Relaxed structures: K3BiO4

One point defect at a time was put into K3BiO4: O vacancy (site 1 of 4); K vacancy (site 1 of 3); O interstitial. The perfect cell has 32 atoms. Its lattice was held, and the atoms relaxed.

K3BiO4 (P-1), relaxed in HSE06:
{"group": "P-1", "cell": {"a": 6.475, "b": 6.609, "c": 7.74, "alpha": 101.13, "beta": 97.64, "gamma": 105.55}, "sites": [["Bi", "2i", 0.3479, 0.8017, 0.3147], ["K", "2i", 0.1411, 0.272, 0.4705], ["K", "2i", 0.1673, 0.2797, 0.9829], ["K", "2i", 0.3372, 0.7323, 0.832], ["O", "2i", 0.0622, 0.56, 0.2707], ["O", "2i", 0.266, 0.9734, 0.145], ["O", "2i", 0.3195, 0.9411, 0.5694], ["O", "2i", 0.4755, 0.3894, 0.7695]]}

K3BiO4 (P-1), relaxed in r2SCAN:
{"group": "P-1", "cell": {"a": 6.45, "b": 6.605, "c": 7.671, "alpha": 101.11, "beta": 97.26, "gamma": 105.75}, "sites": [["Bi", "2i", 0.3465, 0.8012, 0.3143], ["K", "2i", 0.1455, 0.2718, 0.4657], ["K", "2i", 0.1694, 0.2776, 0.9803], ["K", "2i", 0.336, 0.7314, 0.8331], ["O", "2i", 0.0559, 0.5603, 0.2713], ["O", "2i", 0.2643, 0.9767, 0.1439], ["O", "2i", 0.3166, 0.9462, 0.5733], ["O", "2i", 0.4799, 0.3971, 0.7713]]}

K3BiO4 (P-1), relaxed in r2SCAN+D3(BJ):
{"group": "P-1", "cell": {"a": 6.4, "b": 6.581, "c": 7.571, "alpha": 101.61, "beta": 96.42, "gamma": 105.78}, "sites": [["Bi", "2i", 0.3438, 0.8003, 0.315], ["K", "2i", 0.151, 0.273, 0.4595], ["K", "2i", 0.1713, 0.2746, 0.9755], ["K", "2i", 0.3347, 0.732, 0.8327], ["O", "2i", 0.0506, 0.5612, 0.2712], ["O", "2i", 0.2636, 0.9783, 0.1452], ["O", "2i", 0.3155, 0.9496, 0.5775], ["O", "2i", 0.4844, 0.4046, 0.7674]]}

A neutral O vacancy (site 1 of 4) in K3BiO4 (P-1), 32-atom cell, relaxed in HSE06:
31
Lattice="4.7065 6.3646 -0.0453 2.7146 -4.5229 -7.4845 -5.5282 1.8486 -7.3852" pbc="T T T"
O -0.881 0.785 -13.646
O -0.76 2.98 -11.665
K 1.986 4.344 -11.417
K 1.024 0.948 -10.957
O 3.58 2.24 -10.649
Bi -1.427 3.714 -9.789
Bi 0.432 -2.65 -9.75
O 0.177 4.994 -9.7
O 1.805 -1.187 -9.461
O -1.144 -1.543 -9.233
K -2.738 0.469 -8.695
K 3.771 0.438 -8.615
O -0.767 2.436 -8.364
O 5.79 2.384 -8.448
K 1.508 3.677 -7.635
K 0.246 0.175 -7.397
K -1.444 6.422 -7.236
O 2.466 1.298 -6.323
O -3.854 1.405 -6.262
K 4.418 3.023 -6.154
K -1.879 3.262 -6.071
O 3.137 5.297 -5.722
O 0.145 4.938 -5.43
Bi 3.218 -0.153 -5.088
Bi 1.556 6.354 -5.076
O -1.591 1.405 -4.154
K 1.002 2.706 -4.035
K 4.439 5.403 -3.215
O 2.416 0.695 -2.834
O 2.861 3.433 -2.12
K 0.94 1.715 -0.613

A neutral O vacancy (site 1 of 4) in K3BiO4 (P-1), 32-atom cell, relaxed in PBEsol:
31
Lattice="4.6604 6.3181 -0.0355 2.7196 -4.5242 -7.4563 -5.4847 1.8321 -7.3274" pbc="T T T"
O -0.849 0.704 -13.519
O -0.704 2.953 -11.607
K 1.988 4.303 -11.344
K 0.995 0.9 -10.913
O 3.534 2.202 -10.563
Bi 0.443 -2.67 -9.688
Bi -1.395 3.681 -9.718
O 0.207 4.992 -9.61
O 1.843 -1.202 -9.414
O -1.134 -1.528 -9.154
K 3.748 0.404 -8.557
K -2.707 0.451 -8.625
O 5.781 2.301 -8.372
O -0.74 2.375 -8.288
K 1.517 3.632 -7.575
K 0.257 0.146 -7.359
K -1.449 6.371 -7.16
O 2.444 1.311 -6.322
O -3.837 1.411 -6.254
K 4.41 2.987 -6.124
K -1.858 3.225 -6.031
O 3.127 5.211 -5.708
O 0.109 4.878 -5.386
Bi 3.167 -0.163 -5.059
Bi 1.543 6.301 -5.046
O -1.542 1.371 -4.145
K 0.998 2.688 -4.009
K 4.393 5.363 -3.182
O 2.393 0.647 -2.866
O 2.805 3.403 -2.071
K 0.934 1.692 -0.596

A neutral O vacancy (site 1 of 4) in K3BiO4 (P-1), 32-atom cell, relaxed in r2SCAN:
31
Lattice="4.6749 6.344 -0.0195 2.6908 -4.5339 -7.4261 -5.5346 1.8452 -7.3427" pbc="T T T"
O -0.941 0.728 -13.514
O -0.788 2.952 -11.596
K 1.956 4.328 -11.363
K 0.923 0.922 -10.839
O 3.504 2.222 -10.52
Bi 0.41 -2.667 -9.674
Bi -1.447 3.703 -9.714
O 0.162 4.998 -9.614
O 1.81 -1.213 -9.382
O -1.158 -1.506 -9.182
K -2.76 0.448 -8.617
K 3.719 0.408 -8.519
O 5.747 2.328 -8.344
O -0.77 2.387 -8.309
K 1.51 3.642 -7.58
K 0.214 0.156 -7.33
K -1.493 6.411 -7.161
O 2.419 1.313 -6.267
O -3.875 1.421 -6.234
K 4.402 3.009 -6.075
K -1.89 3.26 -6.03
O 3.086 5.233 -5.691
O 0.077 4.921 -5.379
Bi 3.137 -0.172 -5.026
Bi 1.515 6.327 -5.026
O -1.569 1.374 -4.154
K 0.991 2.712 -4.017
K 4.421 5.406 -3.16
O 2.379 0.674 -2.811
O 2.826 3.428 -2.076
K 0.941 1.694 -0.598

A neutral O vacancy (site 1 of 4) in K3BiO4 (P-1), 32-atom cell, relaxed in r2SCAN+D3(BJ):
31
Lattice="4.633 6.3164 0.0074 2.6184 -4.5095 -7.3069 -5.5491 1.8534 -7.2948" pbc="T T T"
O -1.071 0.688 -13.331
O -0.869 2.934 -11.488
K 1.894 4.367 -11.277
K 0.781 0.922 -10.638
O 3.375 2.24 -10.333
Bi -1.496 3.708 -9.617
Bi 0.345 -2.638 -9.546
O 0.109 5 -9.526
O 1.759 -1.209 -9.232
O -1.194 -1.414 -9.137
K -2.814 0.462 -8.528
K 3.621 0.411 -8.379
O 5.626 2.322 -8.189
O -0.802 2.375 -8.239
K 1.475 3.627 -7.523
K 0.15 0.174 -7.213
K -1.575 6.407 -7.049
O 2.345 1.331 -6.165
O -3.899 1.424 -6.182
K -1.92 3.254 -5.973
K 4.341 3.008 -5.934
O 3.005 5.186 -5.61
O 0.003 4.907 -5.31
Bi 1.448 6.298 -4.954
Bi 3.027 -0.175 -4.927
O -1.571 1.357 -4.137
K 0.968 2.724 -3.981
K 4.375 5.397 -3.091
O 2.329 0.678 -2.745
O 2.797 3.427 -2.04
K 0.918 1.674 -0.579

A neutral K vacancy (site 1 of 3) in K3BiO4 (P-1), 32-atom cell, spin-polarized, relaxed in HSE06:
31
Lattice="4.7065 6.3646 -0.0453 2.7146 -4.5229 -7.4845 -5.5282 1.8486 -7.3852" pbc="T T T"
O -0.76 0.886 -13.319
O -0.748 3.22 -11.668
K 1.074 1.165 -10.993
O 3.613 2.227 -10.692
Bi 0.416 -2.692 -9.794
Bi -1.49 3.497 -9.821
O 1.762 -1.177 -9.528
O -0.203 5.189 -9.401
K -2.64 0.238 -8.879
O -1.071 -1.832 -8.787
K 3.785 0.475 -8.71
O 5.921 2.245 -8.675
O -0.655 2.222 -8.566
K 3.283 -2.764 -7.52
K 1.553 3.622 -7.483
K 0.275 0.01 -7.287
K -1.402 6.527 -7.195
O -3.664 1.307 -6.573
O 2.532 1.468 -6.376
K 4.672 3.232 -6.213
K -1.903 3.305 -6.174
O 3.032 5.186 -5.579
O 1.783 -1.383 -5.511
O 0.068 5.004 -5.468
Bi 3.188 -0.003 -5.207
Bi 1.522 6.405 -5.143
O -1.64 1.502 -4.258
K 0.892 2.838 -3.988
K -0.046 -0.799 -3.485
O 2.496 0.398 -3.24
O 2.757 2.969 -1.701

A neutral K vacancy (site 1 of 3) in K3BiO4 (P-1), 32-atom cell, spin-polarized, relaxed in PBEsol:
31
Lattice="4.6604 6.3181 -0.0355 2.7196 -4.5242 -7.4563 -5.4847 1.8321 -7.3274" pbc="T T T"
O -0.7 0.819 -13.201
O -0.711 3.21 -11.612
K 1.025 1.172 -10.919
O 3.538 2.244 -10.615
Bi 0.437 -2.73 -9.745
Bi -1.427 3.575 -9.693
O 1.764 -1.163 -9.508
O -0.162 5.127 -9.244
K -2.633 0.226 -8.906
O -0.99 -1.809 -8.656
K 3.746 0.43 -8.659
O 5.914 2.155 -8.618
O -0.664 2.15 -8.495
K 3.302 -2.778 -7.471
K 1.513 3.603 -7.509
K 0.264 0.052 -7.204
K -1.388 6.411 -7.208
O -3.633 1.287 -6.57
O 2.53 1.468 -6.415
K 4.661 3.189 -6.209
K -1.879 3.262 -6.163
O 1.795 -1.377 -5.518
O 3.002 5.05 -5.491
O 0.055 4.926 -5.388
Bi 3.212 0.042 -5.161
Bi 1.514 6.36 -5.102
O -1.566 1.439 -4.256
K 0.945 2.771 -3.97
K 0.017 -0.883 -3.413
O 2.451 0.447 -3.224
O 2.51 2.844 -1.635

A neutral K vacancy (site 1 of 3) in K3BiO4 (P-1), 32-atom cell, spin-polarized, relaxed in r2SCAN:
31
Lattice="4.6749 6.344 -0.0195 2.6908 -4.5339 -7.4261 -5.5346 1.8452 -7.3427" pbc="T T T"
O -0.821 0.837 -13.262
O -0.756 3.18 -11.632
K 1.017 1.104 -10.874
O 3.545 2.233 -10.579
Bi 0.41 -2.695 -9.729
Bi -1.457 3.485 -9.746
O 1.798 -1.198 -9.458
O -0.333 5.172 -9.222
K -2.705 0.195 -8.907
O -1.062 -1.808 -8.687
K 3.725 0.463 -8.617
O 5.876 2.203 -8.578
O -0.651 2.14 -8.523
K 3.273 -2.791 -7.47
K 1.5 3.614 -7.443
K 0.188 0.018 -7.152
K -1.444 6.537 -7.107
O -3.632 1.299 -6.596
O 2.463 1.462 -6.334
K 4.623 3.212 -6.183
K -1.901 3.313 -6.173
O 2.972 5.071 -5.465
O 1.729 -1.409 -5.4
O 0.006 4.997 -5.418
Bi 3.149 -0.011 -5.157
Bi 1.494 6.382 -5.103
O -1.603 1.481 -4.276
K 0.946 2.843 -4.013
K -0.086 -0.828 -3.39
O 2.446 0.469 -3.174
O 2.752 2.986 -1.638

A neutral K vacancy (site 1 of 3) in K3BiO4 (P-1), 32-atom cell, spin-polarized, relaxed in r2SCAN+D3(BJ):
31
Lattice="4.633 6.3164 0.0074 2.6184 -4.5095 -7.3069 -5.5491 1.8534 -7.2948" pbc="T T T"
O -0.919 0.805 -13.086
O -0.821 3.177 -11.53
K 0.897 1.088 -10.697
O 3.399 2.286 -10.41
Bi 0.35 -2.659 -9.607
Bi -1.507 3.498 -9.644
O 1.752 -1.185 -9.337
O -0.372 5.162 -9.098
K -2.749 0.207 -8.86
O -1.101 -1.742 -8.57
K 3.623 0.475 -8.505
O -0.704 2.136 -8.439
O 5.755 2.202 -8.431
K 3.216 -2.784 -7.38
K 1.431 3.602 -7.369
K 0.09 0.053 -6.996
K -1.509 6.546 -7.007
O -3.637 1.3 -6.562
O 2.389 1.457 -6.244
K 4.537 3.205 -6.089
K -1.926 3.306 -6.116
O -0.069 4.99 -5.358
O 1.653 -1.407 -5.301
O 2.87 4.995 -5.323
Bi 3.077 -0.017 -5.07
Bi 1.425 6.358 -5.037
O -1.596 1.458 -4.266
K 0.958 2.854 -4.002
K -0.13 -0.842 -3.31
O 2.387 0.495 -3.096
O 2.738 3.022 -1.615

A neutral O interstitial in K3BiO4 (P-1), 32-atom cell, relaxed in HSE06:
33
Lattice="4.7065 6.3646 -0.0453 2.7146 -4.5229 -7.4845 -5.5282 1.8486 -7.3852" pbc="T T T"
O -0.813 0.92 -13.623
O -0.939 0.258 -12.263
O -0.785 3.174 -11.745
K 1.981 4.651 -11.489
K 1.049 1.094 -10.836
O 3.527 2.314 -10.715
Bi 0.412 -2.647 -9.813
Bi -1.397 3.713 -9.815
O 0.064 5.1 -9.598
O 1.788 -1.187 -9.495
O -1.142 -1.655 -9.056
K -2.695 0.451 -8.732
K 3.761 0.496 -8.702
O 5.812 2.297 -8.625
O -0.746 2.331 -8.526
K 3.34 -2.72 -7.741
K 1.515 3.686 -7.597
K -1.345 6.447 -7.396
K 0.287 0.063 -7.319
O -3.859 1.427 -6.393
O 2.511 1.467 -6.378
K 4.582 3.251 -6.28
K -1.899 3.301 -6.121
O 3.016 5.296 -5.748
O 1.78 -1.368 -5.49
O 0.06 4.99 -5.458
Bi 3.131 0.057 -5.091
Bi 1.478 6.407 -5.137
O -1.627 1.443 -4.232
K 0.902 2.8 -3.991
K -0.089 -0.865 -3.484
O 2.46 0.508 -3.185
O 2.649 3.074 -1.883

A neutral O interstitial in K3BiO4 (P-1), 32-atom cell, relaxed in PBEsol:
33
Lattice="4.6604 6.3181 -0.0355 2.7196 -4.5242 -7.4563 -5.4847 1.8321 -7.3274" pbc="T T T"
O -0.756 0.853 -13.55
O -0.913 0.167 -12.181
O -0.722 3.127 -11.676
K 1.959 4.582 -11.405
K 1.044 1.06 -10.776
O 3.478 2.296 -10.636
Bi 0.422 -2.653 -9.757
Bi -1.387 3.677 -9.727
O 1.822 -1.184 -9.452
O 0.087 5.08 -9.511
O -1.133 -1.635 -8.972
K -2.667 0.437 -8.671
K 3.74 0.468 -8.655
O 5.789 2.23 -8.549
O -0.717 2.279 -8.432
K 3.336 -2.735 -7.703
K 1.509 3.644 -7.54
K 0.29 0.048 -7.273
K -1.339 6.401 -7.335
O -3.831 1.431 -6.393
O 2.494 1.449 -6.378
K 4.556 3.203 -6.255
K -1.879 3.27 -6.083
O 3.007 5.206 -5.727
O 1.748 -1.406 -5.471
O 0.029 4.934 -5.407
Bi 3.126 0.025 -5.077
Bi 1.472 6.358 -5.106
O -1.573 1.407 -4.225
K 0.909 2.776 -3.962
K -0.086 -0.87 -3.469
O 2.416 0.507 -3.156
O 2.604 3.071 -1.83

A neutral O interstitial in K3BiO4 (P-1), 32-atom cell, relaxed in r2SCAN:
33
Lattice="4.6749 6.344 -0.0195 2.6908 -4.5339 -7.4261 -5.5346 1.8452 -7.3427" pbc="T T T"
O -0.845 0.881 -13.533
O -0.989 0.196 -12.153
O -0.794 3.144 -11.669
K 1.918 4.593 -11.411
K 0.985 1.079 -10.721
O 3.452 2.312 -10.593
Bi 0.393 -2.652 -9.745
Bi -1.426 3.699 -9.726
O 0.055 5.082 -9.497
O 1.789 -1.192 -9.43
O -1.155 -1.636 -8.962
K -2.716 0.426 -8.677
K 3.706 0.471 -8.613
O 5.776 2.25 -8.538
O -0.762 2.292 -8.445
K 3.339 -2.749 -7.707
K 1.487 3.657 -7.532
K -1.383 6.446 -7.329
K 0.236 0.062 -7.237
O -3.871 1.447 -6.374
O 2.46 1.464 -6.323
K 4.547 3.23 -6.23
K -1.912 3.306 -6.086
O 2.964 5.217 -5.685
O 1.728 -1.395 -5.443
O -0.007 4.984 -5.408
Bi 1.443 6.388 -5.09
Bi 3.097 0.032 -5.042
O -1.603 1.418 -4.24
K 0.915 2.802 -3.992
K -0.127 -0.884 -3.428
O 2.411 0.514 -3.123
O 2.631 3.104 -1.846

A neutral O interstitial in K3BiO4 (P-1), 32-atom cell, relaxed in r2SCAN+D3(BJ):
33
Lattice="4.633 6.3164 0.0074 2.6184 -4.5095 -7.3069 -5.5491 1.8534 -7.2948" pbc="T T T"
O -0.956 0.862 -13.384
O -1.081 0.21 -11.987
O -0.866 3.138 -11.557
K 1.818 4.57 -11.299
K 0.875 1.083 -10.534
O 3.332 2.327 -10.41
Bi 0.334 -2.62 -9.621
Bi -1.482 3.71 -9.62
O 0.012 5.068 -9.376
O 1.738 -1.175 -9.306
O -1.198 -1.578 -8.856
K -2.765 0.438 -8.609
K 3.604 0.484 -8.473
O 5.674 2.248 -8.397
O -0.822 2.291 -8.351
K 3.296 -2.752 -7.653
K 1.428 3.641 -7.453
K -1.443 6.452 -7.234
K 0.153 0.082 -7.1
O -3.889 1.465 -6.321
O 2.377 1.469 -6.216
K 4.472 3.215 -6.12
K -1.938 3.305 -6.024
O 2.873 5.142 -5.563
O 1.654 -1.393 -5.344
O -0.089 4.989 -5.35
Bi 1.378 6.365 -5.022
Bi 3.02 0.03 -4.948
O -1.603 1.405 -4.232
K 0.915 2.825 -3.989
K -0.191 -0.904 -3.343
O 2.346 0.538 -3.033
O 2.617 3.157 -1.852
